Relaxed structures: ThOsH6

Biaxial strain was applied to ThOsH6 in the (10-10) plane. Positive strain is tensile. Indices refer to the conventional cell of the ordered crystal (R-3m). The atoms and the rest of the lattice relaxed, so that the only stress is the imposed one.

ThOsH6 (R-3m), relaxed in r2SCAN+rVV10 (our DFT code):
{"group": "R-3m", "cell": {"a": 4.532, "c": 11.555}, "sites": [["H", "18h", 0.0293, 0.5147, 0.9111], ["Os", "3b", 0, 0, 0.5], ["Th", "3a", 0, 0, 0]]}

ThOsH6 (R-3m), relaxed in MS-B86bl (VASP):
{"group": "R-3m", "cell": {"a": 4.529, "c": 11.52}, "sites": [["H", "18h", 0.0314, 0.5157, 0.9114], ["Os", "3b", 0, 0, 0.5], ["Th", "3a", 0, 0, 0]]}

ThOsH6 (R-3m), +1% biaxial strain in the (10-10) plane, relaxed in r2SCAN (our DFT code):
{"group": "C2/m", "cell": {"a": 7.828, "b": 4.591, "c": 4.713, "beta": 123.82}, "sites": [["H", "4i", 0.1014, 0.5, 0.2647], ["H", "8j", 0.1672, 0.2317, 0.7342], ["Os", "2d", 0, 0.5, 0.5], ["Th", "2a", 0, 0, 0]]}

ThOsH6 (R-3m), +1% biaxial strain in the (10-10) plane, relaxed in PBEsol (our DFT code):
{"group": "C2/m", "cell": {"a": 7.77, "b": 4.556, "c": 4.611, "beta": 124.32}, "sites": [["H", "4i", 0.107, 0.5, 0.2657], ["H", "8j", 0.1694, 0.2236, 0.7318], ["Os", "2d", 0, 0.5, 0.5], ["Th", "2a", 0, 0, 0]]}

ThOsH6 (R-3m), +1% biaxial strain in the (10-10) plane, relaxed in r2SCAN+rVV10 (our DFT code):
{"group": "C2/m", "cell": {"a": 7.804, "b": 4.577, "c": 4.687, "beta": 123.9}, "sites": [["H", "4i", 0.1029, 0.5, 0.2655], ["H", "8j", 0.1676, 0.2299, 0.7335], ["Os", "2d", 0, 0.5, 0.5], ["Th", "2a", 0, 0, 0]]}

ThOsH6 (R-3m), +1% biaxial strain in the (10-10) plane, relaxed in MS-B86bl (VASP):
{"group": "C2/m", "cell": {"a": 7.801, "b": 4.574, "c": 4.678, "beta": 124.0}, "sites": [["H", "4i", 0.1033, 0.5, 0.2643], ["H", "8j", 0.1684, 0.2283, 0.7343], ["Os", "2d", 0, 0.5, 0.5], ["Th", "2a", 0, 0, 0]]}

ThOsH6 (R-3m), +2% biaxial strain in the (10-10) plane, relaxed in r2SCAN (our DFT code):
{"group": "C2/m", "cell": {"a": 7.782, "b": 4.636, "c": 4.746, "beta": 123.58}, "sites": [["H", "4i", 0.1012, 0.5, 0.2645], ["H", "8j", 0.1664, 0.2336, 0.7346], ["Os", "2d", 0, 0.5, 0.5], ["Th", "2a", 0, 0, 0]]}

ThOsH6 (R-3m), +2% biaxial strain in the (10-10) plane, relaxed in PBEsol (our DFT code):
{"group": "C2/m", "cell": {"a": 7.726, "b": 4.602, "c": 4.64, "beta": 124.03}, "sites": [["H", "4i", 0.1063, 0.5, 0.2644], ["H", "8j", 0.1685, 0.2257, 0.7322], ["Os", "2d", 0, 0.5, 0.5], ["Th", "2a", 0, 0, 0]]}

ThOsH6 (R-3m), +2% biaxial strain in the (10-10) plane, relaxed in r2SCAN+rVV10 (our DFT code):
{"group": "C2/m", "cell": {"a": 7.759, "b": 4.623, "c": 4.719, "beta": 123.63}, "sites": [["H", "4i", 0.1023, 0.5, 0.2644], ["H", "8j", 0.1668, 0.2318, 0.7336], ["Os", "2d", 0, 0.5, 0.5], ["Th", "2a", 0, 0, 0]]}

ThOsH6 (R-3m), +2% biaxial strain in the (10-10) plane, relaxed in MS-B86bl (VASP):
{"group": "C2/m", "cell": {"a": 7.757, "b": 4.62, "c": 4.713, "beta": 123.8}, "sites": [["H", "4i", 0.1029, 0.5, 0.2638], ["H", "8j", 0.1676, 0.2302, 0.7347], ["Os", "2d", 0, 0.5, 0.5], ["Th", "2a", 0, 0, 0]]}

ThOsH6 (R-3m), +3% biaxial strain in the (10-10) plane, relaxed in r2SCAN (our DFT code):
{"group": "C2/m", "cell": {"a": 7.738, "b": 4.682, "c": 4.781, "beta": 123.37}, "sites": [["H", "4i", 0.1011, 0.5, 0.2645], ["H", "8j", 0.1655, 0.2355, 0.7349], ["Os", "2d", 0, 0.5, 0.5], ["Th", "2a", 0, 0, 0]]}

ThOsH6 (R-3m), +3% biaxial strain in the (10-10) plane, relaxed in PBEsol (our DFT code):
{"group": "C2/m", "cell": {"a": 7.682, "b": 4.647, "c": 4.671, "beta": 123.75}, "sites": [["H", "4i", 0.1049, 0.5, 0.2622], ["H", "8j", 0.1679, 0.2278, 0.7321], ["Os", "2d", 0, 0.5, 0.5], ["Th", "2a", 0, 0, 0]]}

ThOsH6 (R-3m), +3% biaxial strain in the (10-10) plane, relaxed in r2SCAN+rVV10 (our DFT code):
{"group": "C2/m", "cell": {"a": 7.715, "b": 4.668, "c": 4.751, "beta": 123.39}, "sites": [["H", "4i", 0.102, 0.5, 0.2639], ["H", "8j", 0.1659, 0.2337, 0.7339], ["Os", "2d", 0, 0.5, 0.5], ["Th", "2a", 0, 0, 0]]}

ThOsH6 (R-3m), +3% biaxial strain in the (10-10) plane, relaxed in MS-B86bl (VASP):
{"group": "C2/m", "cell": {"a": 7.714, "b": 4.665, "c": 4.749, "beta": 123.61}, "sites": [["H", "4i", 0.1024, 0.5, 0.2634], ["H", "8j", 0.1667, 0.2321, 0.7351], ["Os", "2d", 0, 0.5, 0.5], ["Th", "2a", 0, 0, 0]]}

ThOsH6 (R-3m), +3% biaxial strain in the (10-10) plane, other dimensions held, relaxed in r2SCAN (our DFT code):
{"group": "C2/m", "cell": {"a": 7.873, "b": 4.682, "c": 4.778, "beta": 123.31}, "sites": [["H", "4i", 0.0994, 0.5, 0.2638], ["H", "8j", 0.1655, 0.2376, 0.7348], ["Os", "2d", 0, 0.5, 0.5], ["Th", "2a", 0, 0, 0]]}

ThOsH6 (R-3m), +3% biaxial strain in the (10-10) plane, other dimensions held, relaxed in PBEsol (our DFT code):
{"group": "C2/m", "cell": {"a": 7.814, "b": 4.647, "c": 4.676, "beta": 123.85}, "sites": [["H", "4i", 0.1038, 0.5, 0.2631], ["H", "8j", 0.1679, 0.2299, 0.7329], ["Os", "2d", 0, 0.5, 0.5], ["Th", "2a", 0, 0, 0]]}

ThOsH6 (R-3m), +3% biaxial strain in the (10-10) plane, other dimensions held, relaxed in r2SCAN+rVV10 (our DFT code):
{"group": "C2/m", "cell": {"a": 7.849, "b": 4.668, "c": 4.752, "beta": 123.41}, "sites": [["H", "4i", 0.1005, 0.5, 0.2639], ["H", "8j", 0.166, 0.2357, 0.7341], ["Os", "2d", 0, 0.5, 0.5], ["Th", "2a", 0, 0, 0]]}

ThOsH6 (R-3m), +3% biaxial strain in the (10-10) plane, other dimensions held, relaxed in MS-B86bl (VASP):
{"group": "C2/m", "cell": {"a": 7.845, "b": 4.665, "c": 4.741, "beta": 123.47}, "sites": [["H", "4i", 0.1006, 0.5, 0.2624], ["H", "8j", 0.1668, 0.2344, 0.7348], ["Os", "2d", 0, 0.5, 0.5], ["Th", "2a", 0, 0, 0]]}
